Relaxed structures: MgZn2O3

One point defect at a time was put into MgZn2O3: O vacancy (site 2 of 2); Mg-on-Zn antisite; Mg vacancy. The perfect cell has 30 atoms. Its lattice was held, and the atoms relaxed.

A neutral O vacancy (site 2 of 2) in MgZn2O3 (Immm), 30-atom cell, relaxed in PBEsol (Quantum ESPRESSO):
29
Lattice="4.5157 2.1254 -4.5014 4.5157 2.1254 4.5014 6.021 -4.2508 0" pbc="T T T"
O 7.512 -0.021 -4.474
Mg 4.532 2.113 -4.478
O 9.003 -2.119 -3.013
Zn 6.021 -0.073 -2.988
Zn 9.023 0.012 -3.012
O 6.01 2.111 -3.004
Zn 7.331 -2.138 -1.689
Zn 10.512 -2.123 -1.495
O 7.505 0.022 -1.465
Zn 7.526 2.125 -1.519
O 4.504 0.014 -1.44
O 10.537 0 -1.411
Mg 8.96 -0.023 -0.068
Mg 12.113 0.023 -0.068
O 9.045 -2.105 0.027
Mg 3.01 0 0.016
Mg 6.005 0.012 0.024
O 9.033 2.098 0.037
O 6.019 2.153 0.037
O 6.021 -2.125 0.061
Zn 7.535 -2.137 1.489
Zn 10.537 -2.052 1.514
O 4.526 0.014 1.497
O 7.555 -0.006 1.489
Zn 7.526 2.125 1.538
Zn 9.227 0.013 2.813
O 9.053 -2.147 3.036
Zn 6.046 -0.003 3.007
O 6.032 2.111 3.061

A neutral Mg-on-Zn antisite in MgZn2O3 (Immm), 30-atom cell, relaxed in PBEsol (Quantum ESPRESSO):
30
Lattice="4.5157 2.1254 -4.5014 4.5157 2.1254 4.5014 6.021 -4.2508 0" pbc="T T T"
Mg 4.516 2.125 -4.489
O 9.033 -2.121 -3.025
Zn 6.021 -0.022 -2.992
Zn 9.031 0.022 -2.992
O 6.019 2.121 -3.025
Zn 7.54 -2.126 -1.503
O 4.514 -0.005 -1.477
O 7.526 0 -1.474
O 10.539 0.005 -1.477
Zn 4.516 2.125 -1.51
Zn 7.512 2.126 -1.503
O 6.023 -2.123 0.001
O 9.046 -2.126 0.015
Mg 2.999 -0.006 -0.008
Mg 6.021 -0.003 -0.004
Mg 9.032 0.003 -0.004
Mg 12.053 0.006 -0.008
O 6.006 2.126 0.015
O 9.029 2.123 0.001
Zn 7.528 -2.125 1.51
O 4.512 0.024 1.467
O 7.526 0 1.471
O 10.54 -0.024 1.467
Mg 4.516 2.125 1.514
Zn 7.525 2.125 1.51
O 9.049 -2.126 3.021
Zn 6.017 0.002 2.988
Zn 9.035 -0.002 2.988
O 6.004 2.126 3.021
O 7.526 0 4.5
